Relaxed structures: Hg2SeTe

In Hg2SeTe, one Hg atom in 14 (next to 3 Se and 1 Te) was replaced by Al, Cu or Ag. All runs used one cell of 28 atoms, in which the atoms and the lattice relaxed.

Al substituting for Hg (next to 3 Se and 1 Te) in Hg2SeTe (R3m), 1 in 14, relaxed in r2SCAN (VASP):
{"group": "R3", "cell": {"a": 11.921, "c": 22.082}, "sites": [["Al", "3a", 0, 0, 0.9934], ["Hg", "3a", 0, 0, 0.5033], ["Hg", "9b", 0.0343, 0.801, 0.6622], ["Hg", "9b", 0.0531, 0.8128, 0.1671], ["Hg", "9b", 0.1509, 0.426, 0.9976], ["Hg", "9b", 0.1546, 0.4376, 0.5093], ["Se", "3a", 0, 0, 0.6246], ["Se", "9b", 0.0536, 0.8182, 0.2888], ["Se", "9b", 0.1613, 0.4501, 0.6311], ["Te", "3a", 0, 0, 0.1143], ["Te", "9b", 0.0519, 0.8107, 0.7901], ["Te", "9b", 0.1345, 0.43, 0.1254]]}

Al substituting for Hg (next to 3 Se and 1 Te) in Hg2SeTe (R3m), 1 in 14, relaxed in PBE (VASP):
{"group": "R3", "cell": {"a": 12.067, "c": 22.341}, "sites": [["Al", "3a", 0, 0, 0.9928], ["Hg", "3a", 0, 0, 0.5034], ["Hg", "9b", 0.0326, 0.8003, 0.6629], ["Hg", "9b", 0.0536, 0.8136, 0.1671], ["Hg", "9b", 0.1503, 0.4249, 0.9976], ["Hg", "9b", 0.1544, 0.4374, 0.5089], ["Se", "3a", 0, 0, 0.6247], ["Se", "9b", 0.0536, 0.8186, 0.2888], ["Se", "9b", 0.1617, 0.4499, 0.6308], ["Te", "3a", 0, 0, 0.1138], ["Te", "9b", 0.0521, 0.8105, 0.7905], ["Te", "9b", 0.1348, 0.43, 0.1253]]}

Cu substituting for Hg (next to 3 Se and 1 Te) in Hg2SeTe (R3m), 1 in 14, relaxed in r2SCAN (VASP):
{"group": "R3", "cell": {"a": 11.79, "c": 22.045}, "sites": [["Cu", "3a", 0, 0, 0.9939], ["Hg", "3a", 0, 0, 0.506], ["Hg", "9b", 0.0436, 0.8163, 0.1718], ["Hg", "9b", 0.0569, 0.8106, 0.6597], ["Hg", "9b", 0.1369, 0.4203, 0.9951], ["Hg", "9b", 0.1426, 0.4314, 0.5087], ["Se", "3a", 0, 0, 0.6265], ["Se", "9b", 0.049, 0.8116, 0.292], ["Se", "9b", 0.1596, 0.4507, 0.6284], ["Te", "3a", 0, 0, 0.1119], ["Te", "9b", 0.0458, 0.8076, 0.7898], ["Te", "9b", 0.1409, 0.4265, 0.125]]}

Cu substituting for Hg (next to 3 Se and 1 Te) in Hg2SeTe (R3m), 1 in 14, relaxed in PBE (VASP):
{"group": "R3", "cell": {"a": 11.931, "c": 22.314}, "sites": [["Cu", "3a", 0, 0, 0.9937], ["Hg", "3a", 0, 0, 0.5062], ["Hg", "9b", 0.0448, 0.8164, 0.1711], ["Hg", "9b", 0.0558, 0.8099, 0.6604], ["Hg", "9b", 0.1378, 0.4208, 0.9951], ["Hg", "9b", 0.1432, 0.4312, 0.5088], ["Se", "3a", 0, 0, 0.6264], ["Se", "9b", 0.0492, 0.8117, 0.2915], ["Se", "9b", 0.1596, 0.4503, 0.6286], ["Te", "3a", 0, 0, 0.1118], ["Te", "9b", 0.0465, 0.808, 0.7902], ["Te", "9b", 0.1407, 0.4271, 0.1249]]}

Ag substituting for Hg (next to 3 Se and 1 Te) in Hg2SeTe (R3m), 1 in 14, relaxed in r2SCAN (VASP):
{"group": "R3", "cell": {"a": 11.875, "c": 22.145}, "sites": [["Ag", "3a", 0, 0, 0.0064], ["Hg", "3a", 0, 0, 0.4944], ["Hg", "9b", 0.0429, 0.2404, 0.6725], ["Hg", "9b", 0.0469, 0.2408, 0.1603], ["Hg", "9b", 0.1459, 0.7209, 0.0055], ["Hg", "9b", 0.1462, 0.7101, 0.4932], ["Se", "3a", 0, 0, 0.3743], ["Se", "9b", 0.046, 0.2336, 0.041], ["Se", "9b", 0.1402, 0.7113, 0.3735], ["Te", "3a", 0, 0, 0.8805], ["Te", "9b", 0.0514, 0.2399, 0.5428], ["Te", "9b", 0.1425, 0.7132, 0.8759]]}

Ag substituting for Hg (next to 3 Se and 1 Te) in Hg2SeTe (R3m), 1 in 14, relaxed in PBE (VASP):
{"group": "R3", "cell": {"a": 12.012, "c": 22.416}, "sites": [["Ag", "3a", 0, 0, 0.9943], ["Hg", "3a", 0, 0, 0.5055], ["Hg", "9b", 0.0439, 0.8126, 0.1729], ["Hg", "9b", 0.0539, 0.8123, 0.6613], ["Hg", "9b", 0.1367, 0.4259, 0.9944], ["Hg", "9b", 0.1398, 0.4262, 0.5065], ["Se", "3a", 0, 0, 0.6256], ["Se", "9b", 0.0454, 0.8074, 0.2927], ["Se", "9b", 0.1464, 0.4337, 0.6258], ["Te", "3a", 0, 0, 0.1195], ["Te", "9b", 0.0466, 0.8094, 0.7908], ["Te", "9b", 0.1443, 0.427, 0.1239]]}
